Relaxed structures: MgGeN2

One point defect at a time was put into MgGeN2: N vacancy (site 1 of 2); Mg vacancy. The perfect cell has 32 atoms. Its lattice was held, and the atoms relaxed.

MgGeN2 (Pna21), relaxed in LDA (VASP):
{"group": "Pna2_1", "cell": {"a": 5.46, "b": 6.565, "c": 5.135}, "sites": [["Ge", "4a", 0.0741, 0.1259, 0.0073], ["Mg", "4a", 0.0842, 0.6233, 0], ["N", "4a", 0.0604, 0.107, 0.3677], ["N", "4a", 0.0997, 0.6434, 0.405]]}

A neutral N vacancy (site 1 of 2) in MgGeN2 (Pna21), 32-atom cell, spin-polarized, relaxed in LDA (VASP):
31
Lattice="-5.4598 0 -5.1346 5.4598 0 -5.1346 0 -6.5652 -5.1346" pbc="T T T"
N 0.413 -5.817 -13.522
Mg -0.468 -4.115 -12.819
N -3.248 -5.644 -10.789
N 2.209 -5.659 -10.687
N -0.531 -4.232 -10.74
Mg 0.48 -2.481 -10.268
Ge 0.399 -5.756 -10.222
Ge -2.316 -4.124 -10.223
Ge 3.15 -4.104 -10.233
N 0.322 -5.876 -8.368
N -2.411 -3.953 -8.381
N 3.058 -3.997 -8.378
N 0.551 -2.335 -8.192
Mg 2.25 -5.753 -7.71
Mg -3.163 -5.729 -7.656
Mg -0.469 -4.069 -7.714
Ge 2.319 -2.457 -7.66
Ge -3.174 -2.363 -7.715
Ge -0.446 -0.784 -7.727
N -3.055 -2.588 -5.832
N 2.402 -2.595 -5.803
N -0.332 -0.701 -5.836
N 5.142 -0.706 -5.796
N -0.538 -4.236 -5.642
Mg 3.213 -0.845 -5.168
Ge 0.43 -5.731 -5.099
Mg 0.444 -2.475 -5.147
Mg -2.264 -0.83 -5.11
N 0.446 -2.377 -3.056
N -2.204 -0.927 -3.026
Ge -0.422 -0.841 -2.52

A neutral Mg vacancy in MgGeN2 (Pna21), 32-atom cell, spin-polarized, relaxed in LDA (VASP):
31
Lattice="-5.4598 0 -5.1346 5.4598 0 -5.1346 0 -6.5652 -5.1346" pbc="T T T"
N 0.326 -5.857 -13.522
Mg -0.453 -4.089 -12.824
N 2.159 -5.606 -10.764
N -3.343 -5.472 -10.832
N -0.541 -4.206 -10.753
Mg 0.484 -2.436 -10.253
Ge 0.377 -5.731 -10.228
Ge -2.305 -4.101 -10.215
Ge 3.141 -4.117 -10.223
N 0.334 -5.871 -8.384
N -2.385 -3.986 -8.378
N 3.069 -3.994 -8.38
N 0.532 -2.355 -8.192
N -2.171 -0.951 -8.244
Mg 2.293 -5.791 -7.701
Mg -3.202 -5.746 -7.72
Mg -0.453 -4.107 -7.693
Ge 2.3 -2.487 -7.671
Ge -3.11 -2.443 -7.676
Ge -0.41 -0.828 -7.679
N -3.109 -2.671 -5.853
N -0.197 -0.721 -5.86
N 2.369 -2.598 -5.815
N 5.148 -0.693 -5.811
N -0.558 -4.235 -5.623
Mg 3.179 -0.803 -5.204
Ge 0.408 -5.736 -5.091
Mg 0.414 -2.488 -5.118
N 0.556 -2.346 -3.051
N -2.2 -0.939 -2.806
Ge -0.383 -0.833 -2.528
